Crystal record: CeRuSbO (P4/nmm)

This crystal was derived from CeRuAsO (P4/nmm) by replacing As by Sb.

PBEsol: plane-wave DFT (our DFT code), gave the structure
HSE06: hybrid DFT (our DFT code), relaxed for itself
r2SCAN+SOC: meta-GGA DFT (VASP), at the PBEsol geometry
MACE-MPA-0: machine-learned potential, relaxed for itself

Computing times, on virtual CPUs of a shared AMD EPYC server
Method | k-points | One run
PBEsol (our DFT code) | 9×9×5 | 81 s on 2 CPUs
r2SCAN+SOC (VASP) | 9×9×5 | not given
MS1 (VASP) | 9×9×5 | not given
HSE06 (our DFT code) | 7×7×4 | 3 min on 16 CPUs
MACE-MPA-0 | n/a | under 1 s on 1 CPU
One run is the wall time to compute the 8-atom cell from scratch, at fixed geometry with those k-points, plus any analysis of its bands, orbitals and charges, which differs between methods.

HSE06 tends to make a metal's bands too wide and its moments too large, so a GGA is often nearer to measurement. The density of states is a broadened average over interpolated bands, and can be 20% or more from the value at the Fermi level itself. The spins were started parallel, and another order may lie lower.

Property | Method and value
Formation energy (eV/atom) | PBEsol gives −1.628, HSE06 gives −2.002, MACE-MPA-0 gives −1.702
Spin moment per atom (μB) | PBEsol gives 0.18, HSE06 gives 0.25, r2SCAN+SOC gives 0.20
Volume per atom (Å³) | PBEsol gives 18.10, HSE06 gives 19.54, MACE-MPA-0 gives 18.75
Bulk modulus (GPa) | PBEsol gives 100, MACE-MPA-0 gives 100
Density of states at E_F (states/eV per atom) | PBEsol gives 1.75, HSE06 gives 0.19, r2SCAN+SOC gives 0.66
Shear modulus (GPa) | PBEsol gives 50, MACE-MPA-0 gives 52

It has no band gap in PBEsol, and the states at the Fermi level are mainly Ce f. It has none in HSE06 either. Local-orbital PBEsol in the program CP2K has no result, as it didn't converge within the allowed steps. r2SCAN in our DFT code has no result, as its electronic state failed the program's own checks.

At 0 K, PBEsol finds no imaginary vibration at the zone centre.

The crystal is tetragonal (P4/nmm). Its primitive cell in extended XYZ format, in Å:
8
Lattice="4.1846 0 0 0 4.1846 0 0 0 8.2696" pbc="T T T"
O 0 0 4.135
O 2.092 2.092 4.135
Sb 2.092 0 6.806
Sb 0 2.092 1.463
Ru 0 0 0
Ru 2.092 2.092 0
Ce 2.092 0 3.032
Ce 0 2.092 5.238